Relaxed structures: NdNi2Si2

In NdNi2Si2, every Ni atom was replaced by Fe, Zn or Pt. Each began in the structure of NdNi2Si2, and the atoms and the lattice relaxed within its symmetry.

NdZn2Si2 (I4/mmm), spin-polarized, relaxed in PBEsol (VASP):
{"group": "I4/mmm", "cell": {"a": 4.07, "c": 10.429}, "sites": [["Nd", "2a", 0, 0, 0], ["Si", "4e", 0, 0, 0.3874], ["Zn", "4d", 0, 0.5, 0.25]]}

NdZn2Si2 (I4/mmm), held on the lattice of NdNi2Si2, spin-polarized, relaxed in PBEsol (VASP):
{"group": "I4/mmm", "cell": {"a": 3.964, "c": 9.606}, "sites": [["Nd", "2a", 0, 0, 0], ["Si", "4e", 0, 0, 0.3846], ["Zn", "4d", 0, 0.5, 0.25]]}
